Relaxed structures: Zr12V11BiC4

A second Bi atom was put on V sites at different distances from the first, in Bi-doped Zr3V3C. All runs used one cell of 28 atoms, in which the atoms and the lattice relaxed.

Zr12V11BiC4 (R3m), relaxed in r2SCAN:
{"group": "R3m", "cell": {"a": 8.699, "c": 21.326}, "sites": [["Bi", "3a", 0, 0, 0.1669], ["C", "3a", 0, 0, 0.8747], ["C", "9b", 0.1683, 0.3365, 0.7097], ["V", "3a", 0, 0, 0.3692], ["V", "3a", 0, 0, 0.5815], ["V", "9b", 0.0987, 0.1975, 0.4749], ["V", "9b", 0.1744, 0.3487, 0.211], ["V", "9b", 0.2087, 0.1043, 0.276], ["Zr", "9b", 0.0659, 0.533, 0.727], ["Zr", "9b", 0.0858, 0.5429, 0.4799], ["Zr", "9b", 0.2049, 0.4098, 0.6038], ["Zr", "9b", 0.2077, 0.4155, 0.3536]]}

Zr12V11BiC4 (R3m), relaxed in PBEsol:
{"group": "R3m", "cell": {"a": 8.608, "c": 21.107}, "sites": [["Bi", "3a", 0, 0, 0.1659], ["C", "3a", 0, 0, 0.875], ["C", "9b", 0.1679, 0.3358, 0.7097], ["V", "3a", 0, 0, 0.3702], ["V", "3a", 0, 0, 0.5819], ["V", "9b", 0.1001, 0.2002, 0.475], ["V", "9b", 0.1744, 0.3488, 0.2105], ["V", "9b", 0.2083, 0.1042, 0.2759], ["Zr", "9b", 0.0656, 0.5328, 0.7271], ["Zr", "9b", 0.0855, 0.5427, 0.48], ["Zr", "9b", 0.2049, 0.4097, 0.6038], ["Zr", "9b", 0.2077, 0.4153, 0.3538]]}

Zr6V5BiC2 (Cm), close pair, relaxed in r2SCAN:
{"group": "Cm", "cell": {"a": 15.207, "b": 8.727, "c": 8.769, "beta": 124.49}, "sites": [["Bi", "2a", 0.1504, 0, 0.8049], ["Bi", "2a", 0.3934, 0, 0.1458], ["C", "2a", 0.373, 0.5, 0.1222], ["C", "2a", 0.3767, 0.5, 0.6267], ["C", "4b", 0.1263, 0.249, 0.1228], ["V", "2a", 0.0787, 0.5, 0.7327], ["V", "2a", 0.0967, 0.5, 0.4587], ["V", "2a", 0.1662, 0, 0.5025], ["V", "2a", 0.3696, 0, 0.6261], ["V", "4b", 0.125, 0.2596, 0.611], ["V", "4b", 0.3202, 0.1511, 0.8042], ["V", "4b", 0.4338, 0.1524, 0.4591], ["Zr", "2a", 0.0661, 0.5, 0.059], ["Zr", "2a", 0.1889, 0, 0.201], ["Zr", "2a", 0.3113, 0.5, 0.8088], ["Zr", "2a", 0.4318, 0.5, 0.4272], ["Zr", "4b", 0.0047, 0.1837, 0.194], ["Zr", "4b", 0.2479, 0.317, 0.0563], ["Zr", "4b", 0.2495, 0.3129, 0.4371], ["Zr", "4b", 0.4911, 0.3037, 0.8077]]}

Zr6V5BiC2 (Cm), close pair, relaxed in PBEsol:
{"group": "Cm", "cell": {"a": 15.051, "b": 8.628, "c": 8.691, "beta": 124.53}, "sites": [["Bi", "2a", 0.1502, 0, 0.8065], ["Bi", "2a", 0.3927, 0, 0.1432], ["C", "2a", 0.3737, 0.5, 0.1226], ["C", "2a", 0.3768, 0.5, 0.6267], ["C", "4b", 0.1263, 0.2488, 0.1238], ["V", "2a", 0.0797, 0.5, 0.7386], ["V", "2a", 0.0965, 0.5, 0.4554], ["V", "2a", 0.1669, 0, 0.504], ["V", "2a", 0.3715, 0, 0.6272], ["V", "4b", 0.1241, 0.2616, 0.6118], ["V", "4b", 0.3194, 0.1532, 0.8024], ["V", "4b", 0.4324, 0.1535, 0.4553], ["Zr", "2a", 0.0662, 0.5, 0.0593], ["Zr", "2a", 0.1897, 0, 0.2009], ["Zr", "2a", 0.3112, 0.5, 0.8091], ["Zr", "2a", 0.4317, 0.5, 0.4275], ["Zr", "4b", 0.0047, 0.1839, 0.1944], ["Zr", "4b", 0.2479, 0.3165, 0.056], ["Zr", "4b", 0.2503, 0.3127, 0.4367], ["Zr", "4b", 0.4915, 0.3027, 0.809]]}

Zr6V5BiC2 (R3m), middle pair, relaxed in r2SCAN:
{"group": "R3m", "cell": {"a": 8.715, "c": 21.738}, "sites": [["Bi", "3a", 0, 0, 0.1634], ["Bi", "3a", 0, 0, 0.3731], ["C", "3a", 0, 0, 0.8747], ["C", "9b", 0.1681, 0.3363, 0.7098], ["V", "3a", 0, 0, 0.5862], ["V", "9b", 0.1014, 0.2028, 0.484], ["V", "9b", 0.1733, 0.3465, 0.2114], ["V", "9b", 0.2135, 0.1068, 0.2668], ["Zr", "9b", 0.076, 0.538, 0.7251], ["Zr", "9b", 0.0883, 0.5441, 0.4791], ["Zr", "9b", 0.2072, 0.4144, 0.6051], ["Zr", "9b", 0.2114, 0.4228, 0.3529]]}

Zr6V5BiC2 (R3m), middle pair, relaxed in PBEsol:
{"group": "R3m", "cell": {"a": 8.627, "c": 21.515}, "sites": [["Bi", "3a", 0, 0, 0.163], ["Bi", "3a", 0, 0, 0.3731], ["C", "3a", 0, 0, 0.8749], ["C", "9b", 0.168, 0.336, 0.7096], ["V", "3a", 0, 0, 0.5867], ["V", "9b", 0.1021, 0.2041, 0.4836], ["V", "9b", 0.1735, 0.347, 0.2113], ["V", "9b", 0.2151, 0.1076, 0.2669], ["Zr", "9b", 0.0759, 0.5379, 0.7255], ["Zr", "9b", 0.0879, 0.544, 0.4792], ["Zr", "9b", 0.2071, 0.4142, 0.605], ["Zr", "9b", 0.2111, 0.4222, 0.3531]]}

Zr6V5BiC2 (R3m), far pair, relaxed in r2SCAN:
{"group": "R3m", "cell": {"a": 8.774, "c": 21.365}, "sites": [["Bi", "3a", 0, 0, 0.4133], ["Bi", "3a", 0, 0, 0.8368], ["C", "3a", 0, 0, 0.125], ["C", "9b", 0, 0.5, 0.625], ["V", "3a", 0, 0, 0.6249], ["V", "9b", 0.1016, 0.2031, 0.7254], ["V", "9b", 0.1667, 0.3334, 0.4583], ["V", "9b", 0.2033, 0.1017, 0.5246], ["Zr", "9b", 0.0669, 0.5334, 0.9763], ["Zr", "9b", 0.083, 0.5415, 0.7296], ["Zr", "9b", 0.2001, 0.4002, 0.6071], ["Zr", "9b", 0.2082, 0.4163, 0.8537]]}

Zr6V5BiC2 (R3m), far pair, relaxed in PBEsol:
{"group": "R3m", "cell": {"a": 8.677, "c": 21.186}, "sites": [["Bi", "3a", 0, 0, 0.4125], ["Bi", "3a", 0, 0, 0.8375], ["C", "3a", 0, 0, 0.125], ["C", "9b", "1/6", 0.3333, 0.9583], ["V", "3a", 0, 0, 0.625], ["V", "9b", 0, 0.5, 0.125], ["V", "9b", 0.1018, 0.2036, 0.7254], ["V", "9b", 0.2035, 0.1017, 0.5246], ["Zr", "9b", 0.0671, 0.5336, 0.9762], ["Zr", "9b", 0.0825, 0.5413, 0.7297], ["Zr", "9b", 0.2002, 0.4005, 0.6071], ["Zr", "9b", 0.2079, 0.4159, 0.8536]]}
